Relaxed structures: Au6Sn2Bi

Films of Au6Sn2Bi with (001) faces were cut to different thicknesses. Each has the bulk's composition, and bare surfaces. Indices refer to the conventional cell of the ordered crystal (C2/c). The in-plane lattice was held at the bulk's, and all atoms relaxed.

Au6Sn2Bi (C2/c), relaxed in PBEsol:
{"group": "C2/c", "cell": {"a": 11.597, "b": 9.485, "c": 7.563, "beta": 112.49}, "sites": [["Au", "8f", 0.0775, 0.0921, 0.9414], ["Au", "8f", 0.0973, 0.3298, 0.1738], ["Au", "8f", 0.1428, 0.2102, 0.5472], ["Bi", "4e", 0, 0.3869, 0.75], ["Sn", "8f", 0.2354, 0.0374, 0.3076]]}

The (001) surface of Au6Sn2Bi (C2/c), 3.5 Å film, relaxed in r2SCAN:
9
Lattice="7.5044 0.0195 0 -1.469 7.3592 0 0 0 15.8349" pbc="T T F"
Sn 3.648 3.106 6.778
Au 6.846 0.938 7.07
Au 4.385 5.778 7.165
Au 6.615 4.467 7.858
Bi 1.741 5.558 7.917
Au 1.175 2.759 7.976
Au 2.902 0.833 8.67
Au 5.175 2.305 8.765
Sn -1.04 6.941 9.057

The (001) surface of Au6Sn2Bi (C2/c), 3.5 Å film, relaxed in PBEsol:
9
Lattice="7.4912 -0.0005 0 -1.486 7.3424 0 0 0 15.8349" pbc="T T F"
Au 6.716 0.992 6.938
Sn 3.737 3.075 6.926
Au 4.36 5.782 7.216
Au 1.134 2.712 7.944
Au 6.562 4.399 7.891
Bi 1.703 5.512 7.917
Au 2.926 0.828 8.619
Au 5.256 2.186 8.897
Sn -1.089 7.022 8.909

The (001) surface of Au6Sn2Bi (C2/c), 7.0 Å film, relaxed in r2SCAN:
18
Lattice="7.5044 0.0195 0 -1.469 7.3592 0 0 0 19.3295" pbc="T T F"
Sn 4.169 3.63 6.623
Bi 2.023 6.192 7.246
Au 5.458 1.427 7.63
Au 4.887 6.133 7.599
Sn 0.735 0.944 7.82
Au 2.025 3.543 8.477
Au -0.344 5.264 8.899
Au 3.196 1.122 9.308
Au 4.85 3.741 9.255
Au -0.172 2.562 10.021
Au 4.209 7.322 10.075
Au 1.898 5.78 10.431
Au 0.999 0.141 10.852
Sn 2.288 2.741 11.509
Au 5.07 2.277 11.7
Au 4.172 4.931 11.731
Bi -0.469 4.852 12.084
Sn 6.359 0.074 12.706

The (001) surface of Au6Sn2Bi (C2/c), 7.0 Å film, relaxed in PBEsol:
18
Lattice="7.4912 -0.0005 0 -1.486 7.3424 0 0 0 19.3295" pbc="T T F"
Sn 4.095 3.551 6.67
Bi 2.028 6.218 7.352
Au 5.488 1.398 7.646
Au 4.875 6.065 7.617
Sn 0.778 0.87 7.851
Au 1.981 3.529 8.55
Au -0.369 5.204 8.941
Au 4.8 3.72 9.271
Au 3.253 1.173 9.362
Au -0.245 2.493 9.968
Au 4.214 7.288 10.058
Au 1.891 5.805 10.388
Au 1.028 0.138 10.779
Sn 2.231 2.796 11.479
Au 5.012 2.268 11.684
Au 4.139 4.943 11.713
Bi -0.506 4.791 11.977
Sn 6.404 0.114 12.659

The (001) surface of Au6Sn2Bi (C2/c), 14.0 Å film, relaxed in r2SCAN:
36
Lattice="7.5044 0.0195 0 -1.469 7.3592 0 0 0 26.3187" pbc="T T F"
Sn 5.106 4.587 6.967
Bi 1.353 6.757 6.972
Au 6.112 2.055 7.244
Sn 1.283 2.488 7.389
Au 6.051 7.074 7.788
Au 2.794 4.643 8.427
Au -0.038 4.807 8.607
Au 5.014 0.069 8.798
Au 2.403 0.9 9.367
Au 5.065 3.482 9.599
Au 0.141 2.494 10.177
Au 2.143 6.121 10.881
Sn 6.234 0.275 11.241
Sn 2.813 3.383 11.179
Bi -0.545 5.41 11.6
Au 1.619 0.931 12.033
Au 5.577 2.78 12.305
Au 4.074 5.193 13.075
Au 4.214 0.344 13.244
Au 2.71 2.757 14.014
Au -0.836 4.586 14.286
Bi 1.328 0.107 14.719
Sn 5.475 2.153 15.14
Sn 2.053 5.261 15.078
Au 4.675 6.775 15.437
Au 0.642 3.023 16.141
Au 3.223 2.055 16.72
Au 5.884 4.637 16.952
Au 3.273 5.468 17.521
Au 0.821 0.71 17.712
Au 5.493 0.894 17.892
Au 0.767 5.822 18.53
Sn -0.5 3.029 18.93
Au 2.176 3.482 19.075
Bi 5.465 6.139 19.347
Sn 3.181 0.95 19.352

The (001) surface of Au6Sn2Bi (C2/c), 14.0 Å film, relaxed in PBEsol:
36
Lattice="7.4912 -0.0005 0 -1.486 7.3424 0 0 0 26.3187" pbc="T T F"
Sn 5.133 4.762 7.143
Bi 1.363 6.778 7.08
Sn 1.467 2.555 7.362
Au 6.277 2.233 7.583
Au -1.333 7.19 8.103
Au 2.79 4.687 8.567
Au -0.002 4.827 8.696
Au 5.06 0.109 8.796
Au 2.524 1.04 9.433
Au 5.053 3.574 9.75
Au 0.152 2.492 10.24
Au 2.166 6.205 10.925
Sn 2.733 3.407 11.215
Sn 6.259 0.248 11.304
Bi -0.494 5.35 11.604
Au 1.616 0.878 12.032
Au 5.555 2.733 12.362
Au 4.101 5.185 13.008
Au 4.157 0.314 13.311
Au 2.703 2.766 13.957
Au -0.849 4.621 14.287
Bi 1.261 0.15 14.715
Sn 1.999 5.251 15.015
Sn 5.525 2.092 15.104
Au 4.606 6.637 15.394
Au 0.615 3.007 16.079
Au 3.205 1.925 16.568
Au 5.734 4.459 16.886
Au 3.198 5.39 17.523
Au 0.769 0.673 17.623
Au 5.468 0.812 17.751
Au 0.614 5.652 18.216
Au 1.981 3.266 18.736
Sn 6.792 2.944 18.956
Sn 3.126 0.737 19.176
Bi 5.409 6.064 19.239
